Relaxed structures: Pb2AlNbO6

Biaxial strain was applied to Pb2AlNbO6 in the (110) plane. Positive strain is tensile. Indices refer to the conventional cell of the ordered crystal (P4/mmm). The atoms and the rest of the lattice relaxed, so that the only stress is the imposed one.

Pb2AlNbO6 (P4/mmm), +1.2% biaxial strain in the (110) plane, relaxed in PBEsol (VASP):
{"group": "Cmmm", "cell": {"a": 5.528, "b": 5.642, "c": 7.894}, "sites": [["Al", "2c", 0, 0.5, 0.5], ["Nb", "2b", 0, 0.5, 0], ["O", "4e", 0.25, 0.25, 0], ["O", "4f", 0.25, 0.25, 0.5], ["O", "4l", 0, 0.5, 0.2526], ["Pb", "4k", 0, 0, 0.2834]]}

Pb2AlNbO6 (P4/mmm), +2.4% biaxial strain in the (110) plane, relaxed in PBEsol (VASP):
{"group": "Cmmm", "cell": {"a": 5.483, "b": 5.709, "c": 7.987}, "sites": [["Al", "2c", 0, 0.5, 0.5], ["Nb", "2b", 0, 0.5, 0], ["O", "4e", 0.25, 0.25, 0], ["O", "4f", 0.25, 0.25, 0.5], ["O", "4l", 0, 0.5, 0.2516], ["Pb", "4k", 0, 0, 0.2841]]}

Pb2AlNbO6 (P4/mmm), +3.6% biaxial strain in the (110) plane, relaxed in PBEsol (VASP):
{"group": "Cmmm", "cell": {"a": 5.441, "b": 5.776, "c": 8.081}, "sites": [["Al", "2c", 0, 0.5, 0.5], ["Nb", "2b", 0, 0.5, 0], ["O", "4e", 0.25, 0.25, 0], ["O", "4f", 0.25, 0.25, 0.5], ["O", "4l", 0, 0.5, 0.2504], ["Pb", "4k", 0, 0, 0.2848]]}

Pb2AlNbO6 (P4/mmm), +3.6% biaxial strain in the (110) plane, other dimensions held, relaxed in PBEsol (VASP):
{"group": "Cmmm", "cell": {"a": 5.575, "b": 5.776, "c": 8.081}, "sites": [["Al", "2c", 0, 0.5, 0.5], ["Nb", "2b", 0, 0.5, 0], ["O", "4e", 0.25, 0.25, 0], ["O", "4f", 0.25, 0.25, 0.5], ["O", "4l", 0, 0.5, 0.2502], ["Pb", "4k", 0, 0, 0.2851]]}
